Relaxed structures: Li2AgBi

In Li2AgBi, a fraction x of the Bi atoms was replaced by Sb. Every composition used one cell of 16 atoms with 4 of these sites, and the atoms and the lattice relaxed.

Li8Ag4Bi3Sb (P-43m), unstable to distortion according to a learned potential, relaxed in PBEsol:
{"group": "P-43m", "cell": {"a": 6.681}, "sites": [["Ag", "4e", 0.2441, 0.2441, 0.7559], ["Bi", "3c", 0, 0.5, 0.5], ["Li", "1b", 0.5, 0.5, 0.5], ["Li", "3d", 0, 0, 0.5], ["Li", "4e", 0.2467, 0.2467, 0.2467], ["Sb", "1a", 0, 0, 0]]}

Li4Ag2BiSb (P-4m2), relaxed in r2SCAN:
{"group": "P-4m2", "cell": {"a": 4.729, "c": 6.733}, "sites": [["Ag", "2g", 0, 0.5, 0.2389], ["Bi", "1c", 0.5, 0.5, 0.5], ["Li", "1b", 0.5, 0.5, 0], ["Li", "1d", 0, 0, 0.5], ["Li", "2g", 0, 0.5, 0.7554], ["Sb", "1a", 0, 0, 0]]}

Li4Ag2BiSb (P-4m2), relaxed in PBEsol:
{"group": "P-4m2", "cell": {"a": 4.677, "c": 6.676}, "sites": [["Ag", "2g", 0, 0.5, 0.2385], ["Bi", "1c", 0.5, 0.5, 0.5], ["Li", "1b", 0.5, 0.5, 0], ["Li", "1d", 0, 0, 0.5], ["Li", "2g", 0, 0.5, 0.7564], ["Sb", "1a", 0, 0, 0]]}

Li8Ag4BiSb3 (P-43m), unstable to distortion according to a learned potential, relaxed in PBEsol:
{"group": "P-43m", "cell": {"a": 6.591}, "sites": [["Ag", "4e", 0.2445, 0.2445, 0.2445], ["Bi", "1b", 0.5, 0.5, 0.5], ["Li", "1a", 0, 0, 0], ["Li", "3c", 0, 0.5, 0.5], ["Li", "4e", 0.247, 0.247, 0.753], ["Sb", "3d", 0, 0, 0.5]]}
